Relaxed structures: V5S8

In V5S8, one S atom in 16 (site 2 of 3) was replaced by Br or Te. All runs used one cell of 26 atoms, in which the atoms and the lattice relaxed.

V5S8 (C2/m), spin-polarized, relaxed in r2SCAN+D3(BJ)-ATM:
{"group": "C2/m", "cell": {"a": 11.169, "b": 6.893, "c": 7.949, "beta": 133.07}, "sites": [["S", "4i", 0.0095, 0, 0.3151], ["S", "4i", 0.0637, 0.5, 0.3462], ["S", "8j", 0.2107, 0.2443, 0.1679], ["V", "2a", 0, 0, 0], ["V", "4h", 0, 0.2811, 0.5], ["V", "4i", 0.2134, 0.5, 0.9583]]}

Br substituting for S (site 2 of 3) in V5S8 (C2/m), 1 in 16, spin-polarized, relaxed in PBEsol:
26
Lattice="0 -6.5104 0 -5.4649 0 5.5787 -5.768 0 -5.5793" pbc="T T T"
S -7.336 0 -3.783
S -6.903 -3.255 -3.712
V -8.501 -4.586 -2.788
V -8.501 -1.924 -2.788
Br -4.621 0 -1.868
S -4.011 -3.255 -1.802
S -7.041 -4.876 -0.961
S -1.404 -4.88 -0.977
S -7.041 -1.635 -0.961
S -1.404 -1.63 -0.977
V -8.505 -3.255 -0.237
V -2.859 0 -0.175
V -5.602 -3.255 -0.009
V -8.36 0 0.238
V -2.72 -3.255 0.251
S -9.827 -4.868 0.961
S -4.207 -4.877 0.99
S -9.827 -1.643 0.961
S -4.207 -1.634 0.99
S -7.167 -3.255 1.799
S -6.748 0 1.853
V -8.327 -5.152 2.752
V -8.327 -1.358 2.752
S -4.322 -3.255 3.721
S -3.879 0 3.776
V -5.462 0 5.563

Br substituting for S (site 2 of 3) in V5S8 (C2/m), 1 in 16, spin-polarized, relaxed in r2SCAN+D3(BJ)-ATM:
26
Lattice="0 -6.863 0 -5.4505 0 5.9499 -5.7424 0 -5.9405" pbc="T T T"
S -7.27 0 -3.96
S -6.98 -3.432 -3.917
V -8.45 -4.935 -2.905
V -8.45 -1.928 -2.905
Br -4.473 0 -1.987
S -3.999 -3.432 -1.931
S -1.491 -5.224 -1.011
S -7.042 -5.105 -0.989
S -7.042 -1.758 -0.989
S -1.491 -1.639 -1.011
V -8.564 -3.432 -0.25
V -5.574 -3.432 -0.04
V -0.016 0 -0.002
V -2.621 -3.432 0.115
V -2.934 0 0.102
V -8.231 0 0.215
S -9.754 -5.169 0.974
S -9.754 -1.695 0.974
S -4.163 -5.08 1.053
S -4.163 -1.783 1.053
S -7.141 -3.432 1.826
S -6.792 0 2.009
V -8.293 -5.283 2.849
V -8.293 -1.58 2.849
S -4.259 -3.432 3.912
S -3.863 0 4.093

Te substituting for S (site 2 of 3) in V5S8 (C2/m), 1 in 16, spin-polarized, relaxed in r2SCAN (doubtful):
26
Lattice="0 -6.735 0 -5.5878 0 5.9384 -5.8652 0 -5.903" pbc="T T T"
S -7.156 -3.367 -3.934
S -7.329 0 -3.943
S -4.15 -3.367 -1.893
Te -4.659 0 -1.94
S -1.534 -5.097 -0.971
S -7.257 -4.988 -0.996
S -7.257 -1.747 -0.996
S -1.534 -1.638 -0.971
V -5.755 -3.367 -0.028
V -8.67 -3.367 0.13
V -2.794 -3.367 0.147
V -8.475 0 0.122
V -2.924 0 0.146
S -9.994 -5.089 1.017
S -9.994 -1.646 1.017
S -4.318 -5.02 1.05
S -4.318 -1.714 1.05
S -7.117 -3.367 1.957
S -7.044 0 2.025
V -2.817 -4.863 2.808
V -2.817 -1.872 2.808
V -8.445 -5.127 2.899
V -8.445 -1.608 2.899
S -4.145 -3.367 3.972
S -3.968 0 3.998
V -5.555 0 5.849

Te substituting for S (site 2 of 3) in V5S8 (C2/m), 1 in 16, spin-polarized, relaxed in PBEsol:
26
Lattice="0 -6.4135 0 -5.4989 0 5.7595 -5.7083 0 -5.6653" pbc="T T T"
S -6.874 -3.207 -3.765
S -6.949 0 -3.709
S -4.047 -3.207 -1.779
Te -4.486 0 -1.82
S -1.585 -4.847 -0.988
S -1.585 -1.567 -0.988
S -7.108 -4.795 -0.917
S -7.108 -1.618 -0.917
V -5.628 -3.207 -0.032
V -8.438 -3.207 0.294
V -2.789 -3.207 0.311
V -8.399 0 0.316
V -2.825 0 0.316
S -9.92 -4.781 1.01
S -9.92 -1.633 1.01
S -4.297 -4.821 1.054
S -4.297 -1.593 1.054
S -6.836 -3.207 1.981
S -6.821 0 1.965
V -8.313 -4.836 2.626
V -8.313 -1.577 2.626
V -2.688 -4.715 2.659
V -2.688 -1.699 2.659
S -3.992 -3.207 3.864
S -3.931 0 3.902
V -5.544 0 5.631

Te substituting for S (site 2 of 3) in V5S8 (C2/m), 1 in 16, spin-polarized, relaxed in r2SCAN+D3(BJ)-ATM (doubtful):
26
Lattice="0 -6.9287 0 -5.4908 0 5.8552 -5.7745 0 -5.8308" pbc="T T T"
S -7.39 0 -3.977
S -6.972 -3.464 -3.791
Te -4.749 0 -2.012
S -3.975 -3.464 -1.828
S -1.448 -5.238 -0.974
S -1.448 -1.691 -0.974
S -7.108 -5.138 -0.947
S -7.108 -1.791 -0.947
V -8.645 -3.464 -0.227
V -2.944 0 -0.18
V -5.618 -3.464 0.022
V -2.629 -3.464 0.254
V -8.265 0 0.263
S -9.791 -5.235 0.984
S -4.159 -5.15 0.992
S -4.159 -1.779 0.992
S -9.791 -1.694 0.984
S -7.225 -3.464 1.841
S -6.813 0 2.032
V -8.325 -5.373 2.909
V -2.75 -4.978 2.927
V -2.75 -1.951 2.927
V -8.325 -1.556 2.909
S -4.298 -3.464 3.826
S -3.856 0 4.01
V -5.484 0 5.828
